Computed properties of Mg2SnGe5O8 (Pm)

Mg2SnGe5O8 was modelled from MgSn3O4 (P21/m; itself made from SnO by substitution) by replacing 83.3% of the Sn by Ge in an ordered pattern.

We optimised the atoms and lattice with plane-wave PBEsol in VASP, keeping the symmetry. We then ran the hybrid HSE06@PBE (GPAW) on the result.

Computing times, on virtual CPUs of a shared server
Method | k-points | One run
PBEsol (VASP) | 6×6×2 | not given
HSE06@PBE (GPAW) | 3×3×1 | 94 s on 4 CPUs
One run is the wall time to compute the 16-atom cell from scratch, at fixed geometry with those k-points, plus any analysis of its bands, orbitals and charges, which differs between methods.

A machine-learned potential finds that this structure, once disturbed, distorts and gains at least 17 meV per atom. The HSE06@PBE k-mesh misses a band edge, which was reached by a step of 0.60 eV along the PBEsol bands. In PBEsol, the conduction edge lies off the points of symmetry and was only roughly located, which at times puts the electron mass 10% or more off.

The crystal is monoclinic (Pm). Its primitive cell in POSCAR format:
Mg2SnGe5O8
1.0
-4.2399 0 -0.2961
0 -3.9926 0
1.0034 0 12.751
O Mg Ge Sn
8 2 5 1
Direct
0.0699 0.75 0.5739
0.0551 0.25 0.6983
0.945 0.75 0.2974
0.9497 0.25 0.4353
0.7645 0.75 0.0259
0.8034 0.25 0.1777
0.1993 0.75 0.8206
0.2423 0.25 0.9726
0.7812 0.25 0.02
0.225 0.75 0.9779
0.2657 0.25 0.5662
0.8602 0.75 0.7029
0.1405 0.25 0.2969
0.623 0.75 0.1772
0.3826 0.25 0.819
0.6927 0.75 0.438

At 0 K, the machine-learned potential SevenNet-l3i5 finds it unstable, with imaginary vibration at the zone centre (down to 167i cm⁻¹).

Method | Band gap (eV) | Formation energy (eV/atom) | Volume per atom (Å³) | Harmonic-mean electron mass (m_e)
PBEsol | 1.03 | −1.530 | 13.42 | 0.481
HSE06@PBE | 1.70 | n/a | n/a | n/a

In PBEsol the gap is indirect; the valence edge is mainly O p and Ge s. Local-orbital PBEsol in the program CP2K has no result, as its relaxation didn't settle in 14 steps. mBJ in the program VASP has no result, as it failed a test of convergence.